Relaxed structures: OsRuRh8

Biaxial strain was applied to OsRuRh8 in the (100) plane. Positive strain is tensile. Indices refer to the conventional cell of the ordered crystal (P2/m). The atoms and the rest of the lattice relaxed, so that the only stress is the imposed one.

OsRuRh8 (P2/m), -1% biaxial strain in the (100) plane, relaxed in r2SCAN:
{"group": "P2/m", "cell": {"a": 4.677, "b": 2.659, "c": 10.99, "beta": 98.05}, "sites": [["Os", "1a", 0, 0, 0], ["Rh", "2m", 0.2004, 0, 0.5989], ["Rh", "2m", 0.3977, 0, 0.1979], ["Rh", "2n", 0.1015, 0.5, 0.8026], ["Rh", "2n", 0.2996, 0.5, 0.4001], ["Ru", "1e", 0.5, 0.5, 0]]}

OsRuRh8 (P2/m), -1% biaxial strain in the (100) plane, relaxed in PBEsol:
{"group": "P2/m", "cell": {"a": 4.656, "b": 2.646, "c": 10.93, "beta": 98.07}, "sites": [["Os", "1a", 0, 0, 0], ["Rh", "2m", 0.2002, 0, 0.5989], ["Rh", "2m", 0.3981, 0, 0.1982], ["Rh", "2n", 0.1013, 0.5, 0.8022], ["Rh", "2n", 0.2998, 0.5, 0.4002], ["Ru", "1e", 0.5, 0.5, 0]]}

OsRuRh8 (P2/m), -1% biaxial strain in the (100) plane, relaxed in HSE06:
{"group": "P2/m", "cell": {"a": 4.653, "b": 2.641, "c": 10.928, "beta": 98.02}, "sites": [["Os", "1a", 0, 0, 0], ["Rh", "2m", 0.2001, 0, 0.5988], ["Rh", "2m", 0.3964, 0, 0.1973], ["Rh", "2n", 0.1025, 0.5, 0.803], ["Rh", "2n", 0.2996, 0.5, 0.4], ["Ru", "1e", 0.5, 0.5, 0]]}

OsRuRh8 (P2/m), -2% biaxial strain in the (100) plane, relaxed in r2SCAN:
{"group": "P2/m", "cell": {"a": 4.706, "b": 2.632, "c": 10.878, "beta": 98.09}, "sites": [["Os", "1a", 0, 0, 0], ["Rh", "2m", 0.2004, 0, 0.5989], ["Rh", "2m", 0.3968, 0, 0.1982], ["Rh", "2n", 0.1025, 0.5, 0.8021], ["Rh", "2n", 0.2996, 0.5, 0.4003], ["Ru", "1e", 0.5, 0.5, 0]]}

OsRuRh8 (P2/m), -2% biaxial strain in the (100) plane, relaxed in PBEsol:
{"group": "P2/m", "cell": {"a": 4.683, "b": 2.619, "c": 10.82, "beta": 98.12}, "sites": [["Os", "1a", 0, 0, 0], ["Rh", "2m", 0.2002, 0, 0.5989], ["Rh", "2m", 0.3972, 0, 0.1984], ["Rh", "2n", 0.1022, 0.5, 0.8018], ["Rh", "2n", 0.2998, 0.5, 0.4003], ["Ru", "1e", 0.5, 0.5, 0]]}

OsRuRh8 (P2/m), -2% biaxial strain in the (100) plane, relaxed in HSE06:
{"group": "P2/m", "cell": {"a": 4.681, "b": 2.614, "c": 10.818, "beta": 98.06}, "sites": [["Os", "1a", 0, 0, 0], ["Rh", "2m", 0.2006, 0, 0.5988], ["Rh", "2m", 0.3954, 0, 0.1977], ["Rh", "2n", 0.1036, 0.5, 0.8024], ["Rh", "2n", 0.2992, 0.5, 0.4002], ["Ru", "1e", 0.5, 0.5, 0]]}

OsRuRh8 (P2/m), -3% biaxial strain in the (100) plane, relaxed in r2SCAN:
{"group": "P2/m", "cell": {"a": 4.736, "b": 2.605, "c": 10.767, "beta": 98.18}, "sites": [["Os", "1a", 0, 0, 0], ["Rh", "2m", 0.2004, 0, 0.5989], ["Rh", "2m", 0.3959, 0, 0.1984], ["Rh", "2n", 0.1033, 0.5, 0.8017], ["Rh", "2n", 0.2997, 0.5, 0.4003], ["Ru", "1e", 0.5, 0.5, 0]]}

OsRuRh8 (P2/m), -3% biaxial strain in the (100) plane, relaxed in PBEsol:
{"group": "P2/m", "cell": {"a": 4.713, "b": 2.593, "c": 10.71, "beta": 98.21}, "sites": [["Os", "1a", 0, 0, 0], ["Rh", "2m", 0.2002, 0, 0.5989], ["Rh", "2m", 0.3965, 0, 0.1986], ["Rh", "2n", 0.103, 0.5, 0.8014], ["Rh", "2n", 0.3, 0.5, 0.4004], ["Ru", "1e", 0.5, 0.5, 0]]}

OsRuRh8 (P2/m), -3% biaxial strain in the (100) plane, relaxed in HSE06:
{"group": "P2/m", "cell": {"a": 4.712, "b": 2.587, "c": 10.708, "beta": 98.16}, "sites": [["Os", "1a", 0, 0, 0], ["Rh", "2m", 0.2008, 0, 0.5988], ["Rh", "2m", 0.3946, 0, 0.198], ["Rh", "2n", 0.1045, 0.5, 0.8019], ["Rh", "2n", 0.2992, 0.5, 0.4003], ["Ru", "1e", 0.5, 0.5, 0]]}

OsRuRh8 (P2/m), -3% biaxial strain in the (100) plane, other dimensions held, relaxed in r2SCAN:
{"group": "P2/m", "cell": {"a": 4.648, "b": 2.605, "c": 10.768, "beta": 97.81}, "sites": [["Os", "1a", 0, 0, 0], ["Rh", "2m", 0.2005, 0, 0.5989], ["Rh", "2m", 0.3966, 0, 0.1985], ["Rh", "2n", 0.103, 0.5, 0.8017], ["Rh", "2n", 0.2996, 0.5, 0.4002], ["Ru", "1e", 0.5, 0.5, 0]]}

OsRuRh8 (P2/m), -3% biaxial strain in the (100) plane, other dimensions held, relaxed in PBEsol:
{"group": "P2/m", "cell": {"a": 4.627, "b": 2.593, "c": 10.71, "beta": 97.82}, "sites": [["Os", "1a", 0, 0, 0], ["Rh", "2m", 0.2003, 0, 0.5989], ["Rh", "2m", 0.397, 0, 0.1987], ["Rh", "2n", 0.1027, 0.5, 0.8014], ["Rh", "2n", 0.2998, 0.5, 0.4003], ["Ru", "1e", 0.5, 0.5, 0]]}

OsRuRh8 (P2/m), -3% biaxial strain in the (100) plane, other dimensions held, relaxed in HSE06:
{"group": "P2/m", "cell": {"a": 4.623, "b": 2.587, "c": 10.708, "beta": 97.77}, "sites": [["Os", "1a", 0, 0, 0], ["Rh", "2m", 0.2007, 0, 0.5988], ["Rh", "2m", 0.3952, 0, 0.198], ["Rh", "2n", 0.1042, 0.5, 0.8019], ["Rh", "2n", 0.2992, 0.5, 0.4001], ["Ru", "1e", 0.5, 0.5, 0]]}
